Cubic PbCaAlBiO6 from first principles

PbCaAlBiO6 was derived from BaCaFeBiO6 (F-43m) by replacing Ba by Pb, then replacing Fe by Al.

How was it computed?
VASP relaxed the cell in PBEsol, with PBE PAW potentials (O, Al, Ca_sv, Pb_d, Bi_d), a 520 eV cutoff, Gaussian smearing of 0.1 eV. That geometry also served for SCAN (VASP). A copy was also relaxed with the machine-learned potential SevenNet-l3i5.

Computing times, on virtual CPUs of a shared server
Method | k-points | One run
PBEsol (VASP) | 6×6×6 | 89 s on 1 CPU
SCAN (VASP) | 6×6×6 | 2.5 min on 1 CPU
SevenNet-l3i5 | n/a | 1.4 s on 1 CPU
One run is the wall time to compute the 10-atom cell from scratch, at fixed geometry with those k-points, plus any analysis of its bands, orbitals and charges, which differs between methods.

A machine-learned potential finds that this structure, once disturbed, distorts and gains at least 79 meV per atom. Spin-orbit coupling is left out of the properties listed below, though the crystal holds Bi and Pb.

Where are the atoms?
The crystal is cubic (F-43m). Its primitive cell in POSCAR format:
PbCaAlBiO6
1.0
0 3.9591 3.9591
3.9591 0 3.9591
3.9591 3.9591 0
O Ca Al Pb Bi
6 1 1 1 1
Direct
0.7391 0.2609 0.2609
0.2609 0.7391 0.7391
0.2609 0.7391 0.2609
0.7391 0.2609 0.7391
0.2609 0.2609 0.7391
0.7391 0.7391 0.2609
0.25 0.25 0.25
0.5 0.5 0.5
0.75 0.75 0.75
0 0 0

What is known of its stability?
At 0 K, SevenNet-l3i5 finds it unstable, with imaginary vibration at the zone centre (down to 208i cm⁻¹).

What does the calculation predict?
Band gap (eV): PBEsol gives 0.37, SCAN gives 0.78
Formation energy (eV/atom): PBEsol gives −1.875
Volume per atom (Å³): PBEsol gives 12.41, SevenNet-l3i5 gives 12.90
Harmonic-mean electron mass (m_e): PBEsol gives 0.211, SCAN gives 0.238

In PBEsol the gap is direct; the valence edge is mainly O p; the conduction edge is mainly Bi s and O p. In GPAW, PBEsol gives a band gap of 0.48 eV.